Mn2VNbO6 (R3)

This crystal was modelled from Mn2FeNbO6 (R3) by replacing Fe by V. The last PBEsol run on this cell left a force of 0.69 eV/Å and a stress of 3.1 GPa, so it isn't at rest in the electronic state that this run found. That state may be a false one, with values that are far off.

Structure relaxed by PBEsol in the program VASP. Relaxed separately: the machine-learned potential MACE-MPA-0.

Computing times, on virtual CPUs of a shared server
Method | k-points | One run
PBEsol (VASP) | 7×7×7 | 5.1 min on 4 CPUs
MACE-MPA-0 | n/a | under 1 s on 1 CPU
One run is the wall time to compute the 10-atom cell from scratch, at fixed geometry with those k-points, plus any analysis of its bands, orbitals and charges, which differs between methods.

The density of states is a broadened average over interpolated bands, and can be 20% or more from the value at the Fermi level itself. PBEsol often misses the gap of magnetic compounds like this one. The formation energy's elemental references include antiferromagnetic fcc Mn. Bulk Mn2VNbO6 was computed with parallel spins. At its relaxed geometry under PBEsol, one antiparallel start ends about 160 meV per magnetic atom lower, so the moment, gap and stability given are not the ground state's.

The crystal is trigonal (R3). Its primitive cell in extended XYZ format, in Å:
10
Lattice="2.607 1.5051 4.5806 -2.607 1.5051 4.5806 0 -3.0103 4.5806" pbc="T T T"
O 1.577 0.179 8.574
O -0.943 1.276 8.574
O -0.634 -1.455 8.574
O -1.973 0.045 6.267
O 0.948 -1.731 6.267
O 1.025 1.686 6.267
Mn 0 0 6.768
Mn 0 0 13.703
V 0 0 9.802
Nb 0 0 2.954

Property | PBEsol | MACE-MPA-0
Formation energy (eV/atom) | −2.039 | n/a
Spin moment per atom (μB) | 0.99 | n/a
Volume per atom (Å³) | 10.78 | 11.84
Density of states at E_F (states/eV per atom) | 0.78 | n/a

It has no band gap in PBEsol, and the states at the Fermi level are mainly V d. In GPAW, PBEsol gives a spin moment per atom of 1.20 μB and a density of states at E_F of 0.49 states/eV per atom. Local-orbital PBE in the program CP2K disagrees on the density of states at E_F, giving 0.45 states/eV per atom.

At 0 K, MACE-MPA-0 finds it unstable against strain.